Relaxed structures: TiNbMoSi6

One point defect at a time was put into TiNbMoSi6: Nb-on-Ti antisite; Nb vacancy; Mo vacancy. The perfect cell has 36 atoms. Its lattice was held, and the atoms relaxed.

TiNbMoSi6 (P2), relaxed in r2SCAN (VASP):
{"group": "P2", "cell": {"a": 4.709, "b": 6.504, "c": 4.718, "beta": 119.75}, "sites": [["Mo", "1c", 0.5, 0.168, 0], ["Nb", "1d", 0.5, 0.8309, 0.5], ["Si", "2e", 0.1621, 0.169, 0.3263], ["Si", "2e", 0.1621, 0.8342, 0.8404], ["Si", "2e", 0.31, 0.4966, 0.1535], ["Ti", "1b", 0, 0.5016, 0.5]]}

A neutral Nb-on-Ti antisite in TiNbMoSi6 (P2), 36-atom cell, relaxed in r2SCAN (VASP):
36
Lattice="-4.7314 6.504 0.013 -4.7314 -6.504 0.013 0.0402 0 8.1538" pbc="T T T"
Nb -7.102 -1.099 0.024
Si -5.845 -3.274 0.643
Si -8.325 1.081 0.674
Si -3.57 1.099 0.679
Si -5.833 3.228 0.659
Si -4.742 -1.063 1.306
Si -4.736 5.42 1.327
Nb -3.539 -3.242 2.048
Mo -1.189 1.092 2.03
Ti -3.539 3.259 2.048
Mo -5.888 1.092 2.066
Si -7.073 -1.084 2.782
Si -2.335 -1.063 2.79
Si -5.976 -3.276 3.45
Si -8.215 1.081 3.448
Si -3.507 1.099 3.418
Si -5.963 3.23 3.466
Nb -4.713 -1.095 4.104
Nb -4.707 5.405 4.085
Si -3.446 -3.269 4.748
Si -1.188 1.101 4.743
Si -3.433 3.233 4.734
Si -5.921 1.1 4.769
Si -7.076 -1.081 5.412
Si -2.335 -1.078 5.39
Ti -5.879 -3.241 6.12
Mo -8.25 1.094 6.138
Mo -3.518 1.081 6.125
Ti -5.89 3.263 6.143
Si -4.702 -1.078 6.86
Si -4.692 5.423 6.851
Si -3.591 -3.269 7.502
Si -5.849 1.101 7.507
Si -1.116 1.1 7.481
Si -3.604 3.233 7.516
Nb -2.324 -1.095 8.146

A neutral Nb-on-Ti antisite in TiNbMoSi6 (P2), 36-atom cell, relaxed in PBEsol (VASP):
36
Lattice="-4.7099 6.4933 0.0149 -4.7099 -6.4933 0.0149 0.0365 0 8.1217" pbc="T T T"
Nb -7.069 -1.096 0.026
Si -5.83 -3.268 0.648
Si -8.281 1.079 0.68
Si -3.549 1.1 0.682
Si -5.814 3.224 0.663
Si -4.718 -1.06 1.31
Si -4.712 5.41 1.331
Nb -3.523 -3.236 2.042
Mo -1.183 1.088 2.024
Ti -3.523 3.254 2.042
Mo -5.864 1.088 2.06
Si -7.045 -1.083 2.767
Si -2.328 -1.06 2.774
Si -5.942 -3.269 3.436
Si -8.185 1.079 3.434
Si -3.497 1.1 3.401
Si -5.926 3.226 3.45
Nb -4.693 -1.092 4.088
Nb -4.687 5.397 4.073
Si -3.442 -3.264 4.735
Si -1.18 1.1 4.73
Si -3.431 3.227 4.722
Si -5.892 1.099 4.757
Si -7.043 -1.08 5.4
Si -2.325 -1.078 5.378
Ti -5.855 -3.236 6.099
Mo -8.215 1.09 6.117
Mo -3.505 1.078 6.103
Ti -5.865 3.258 6.121
Si -4.685 -1.078 6.828
Si -4.677 5.413 6.82
Si -1.118 1.099 7.448
Si -3.568 -3.264 7.47
Si -5.83 1.1 7.475
Si -3.579 3.227 7.483
Nb -2.317 -1.092 8.117

A neutral Nb vacancy in TiNbMoSi6 (P2), 36-atom cell, relaxed in r2SCAN (VASP):
{"group": "C2", "cell": {"a": 9.463, "b": 13.008, "c": 8.154, "beta": 90.13}, "sites": [["Mo", "4c", 0.1236, 0.1649, 0.7504], ["Mo", "4c", 0.1264, 0.6664, 0.751], ["Nb", "2a", 0, 0.834, 0], ["Nb", "4c", 0.2497, 0.8344, 0.5017], ["Si", "4c", 0.0002, 0.8331, 0.664], ["Si", "4c", 0.0022, 0.3332, 0.6607], ["Si", "4c", 0.115, 0.0012, 0.5803], ["Si", "4c", 0.1162, 0.1712, 0.079], ["Si", "4c", 0.1166, 0.5013, 0.5812], ["Si", "4c", 0.1197, 0.4959, 0.9247], ["Si", "4c", 0.1206, 0.6662, 0.4176], ["Si", "4c", 0.1215, 0.1658, 0.416], ["Si", "4c", 0.1287, 0.6649, 0.0814], ["Si", "4c", 0.1361, 0.0027, 0.924], ["Si", "4c", 0.244, 0.3316, 0.8432], ["Si", "4c", 0.2477, 0.3338, 0.1565], ["Ti", "4c", 0.1262, 0.5005, 0.2521], ["Ti", "4c", 0.1299, 0.9989, 0.2498]]}

A neutral Nb vacancy in TiNbMoSi6 (P2), 36-atom cell, relaxed in PBEsol (VASP):
{"group": "C2", "cell": {"a": 9.42, "b": 12.987, "c": 8.122, "beta": 90.08}, "sites": [["Mo", "4c", 0.1239, 0.1651, 0.7502], ["Mo", "4c", 0.1268, 0.6666, 0.7512], ["Nb", "2a", 0, 0.8339, 0], ["Nb", "4c", 0.2496, 0.8341, 0.5016], ["Si", "4c", 0.0001, 0.8332, 0.3355], ["Si", "4c", 0.0017, 0.3334, 0.6627], ["Si", "4c", 0.1163, 0.0011, 0.5808], ["Si", "4c", 0.1165, 0.1714, 0.0798], ["Si", "4c", 0.1178, 0.5012, 0.5815], ["Si", "4c", 0.1193, 0.4952, 0.9234], ["Si", "4c", 0.1212, 0.666, 0.4169], ["Si", "4c", 0.1219, 0.1658, 0.4157], ["Si", "4c", 0.1284, 0.6645, 0.0813], ["Si", "4c", 0.1349, 0.0028, 0.9234], ["Si", "4c", 0.2453, 0.3315, 0.8411], ["Si", "4c", 0.2475, 0.3343, 0.1583], ["Ti", "4c", 0.126, 0.5006, 0.2519], ["Ti", "4c", 0.1296, 0.999, 0.2495]]}

A neutral Mo vacancy in TiNbMoSi6 (P2), 36-atom cell, relaxed in r2SCAN (VASP):
{"group": "C2", "cell": {"a": 9.463, "b": 13.008, "c": 8.154, "beta": 90.13}, "sites": [["Mo", "2a", 0, 0.5422, 0], ["Mo", "4c", 0.2497, 0.5406, 0.5039], ["Nb", "4c", 0.1256, 0.7092, 0.7507], ["Nb", "4c", 0.1265, 0.2106, 0.7491], ["Si", "4c", 0.0009, 0.0416, 0.6668], ["Si", "4c", 0.0027, 0.5399, 0.3298], ["Si", "4c", 0.0032, 0.8813, 0.1577], ["Si", "4c", 0.0096, 0.3764, 0.1699], ["Si", "4c", 0.117, 0.2029, 0.079], ["Si", "4c", 0.1239, 0.7072, 0.4102], ["Si", "4c", 0.1243, 0.7079, 0.0898], ["Si", "4c", 0.1252, 0.2081, 0.4102], ["Si", "4c", 0.2399, 0.8767, 0.3262], ["Si", "4c", 0.2411, 0.3771, 0.3271], ["Si", "4c", 0.2485, 0.0397, 0.1643], ["Si", "4c", 0.2491, 0.5411, 0.1664], ["Ti", "2b", 0, 0.3743, 0.5], ["Ti", "2b", 0, 0.8744, 0.5], ["Ti", "4c", 0.2485, 0.3736, 0.0003]]}

A neutral Mo vacancy in TiNbMoSi6 (P2), 36-atom cell, relaxed in PBEsol (VASP):
{"group": "C2", "cell": {"a": 9.42, "b": 12.987, "c": 8.122, "beta": 90.08}, "sites": [["Mo", "2a", 0, 0.5422, 0], ["Mo", "4c", 0.2496, 0.5408, 0.5038], ["Nb", "4c", 0.1257, 0.7089, 0.7509], ["Nb", "4c", 0.1264, 0.2105, 0.7488], ["Si", "4c", 0.0007, 0.0416, 0.6665], ["Si", "4c", 0.0022, 0.8815, 0.1576], ["Si", "4c", 0.0027, 0.5398, 0.3304], ["Si", "4c", 0.0087, 0.3762, 0.1693], ["Si", "4c", 0.1177, 0.2028, 0.0786], ["Si", "4c", 0.1236, 0.7075, 0.411], ["Si", "4c", 0.1245, 0.7082, 0.0892], ["Si", "4c", 0.1251, 0.2084, 0.4109], ["Si", "4c", 0.2413, 0.8766, 0.3272], ["Si", "4c", 0.2425, 0.3772, 0.3274], ["Si", "4c", 0.2485, 0.0393, 0.1641], ["Si", "4c", 0.2493, 0.0409, 0.835], ["Ti", "2b", 0, 0.3744, 0.5], ["Ti", "2b", 0, 0.8747, 0.5], ["Ti", "4c", 0.2484, 0.3734, 0.0002]]}
